Crystal record: NbTi2MoC4 (Cmm2)

NbTi2MoC4 was derived from NbW2MoC4 (Cmm2; itself made from WMoC2 by substitution) by replacing W by Ti.

Method
GPAW relaxed the cell in PBE, with GPAW's PBE PAW data sets, plane waves to 550 eV, Gaussian smearing of 0.1 eV. A copy was also relaxed with the machine-learned potential MACE-MPA-0 and PBEsol (VASP).

Computing times, on virtual CPUs of a shared server
Method | k-points | One run
PBE (GPAW) | 9×9×8 | 2.9 min on 4 CPUs
PBEsol (VASP) | 9×9×8 | not given
rSCAN (VASP) | 9×9×8 | not given
MACE-MPA-0 | n/a | under 1 s on 1 CPU
One run is the wall time to compute the 8-atom cell from scratch, at fixed geometry with those k-points, plus any analysis of its bands, orbitals and charges, which differs between methods.

The density of states is a broadened average over interpolated bands, and can be 20% or more from the value at the Fermi level itself. The formation energy's elemental references include diamond-cubic C.

Structure
The crystal is orthorhombic (Cmm2). Its primitive cell in fractional coordinates:
a, b, c = 4.103, 4.103, 5.208 Å; α, β, γ = 90°, 90°, 93.87°
C 0 0.5 0.9937
C 0.2385 0.2385 0.5066
C 0.5 0 0.9937
C 0.7615 0.7615 0.5066
Nb 0.5 0.5 0.8254
Mo 0 0 0.8329
Ti 0.2461 0.7539 0.3373
Ti 0.7539 0.2461 0.3373

Properties
Method | Formation energy (eV/atom) | Volume per atom (Å³) | Bulk modulus (GPa) | Density of states at E_F (states/eV per atom)
PBE | −0.150 | 10.94 | n/a | 0.81
MACE-MPA-0 | −0.222 | 10.95 | 307 | n/a
PBEsol | −0.136 | 10.71 | n/a | 0.78

It has no band gap in PBE, and the states at the Fermi level are mainly Ti d and Mo d.

Stability
At 0 K, MACE-MPA-0 finds no imaginary vibration in a supercell of 64 atoms.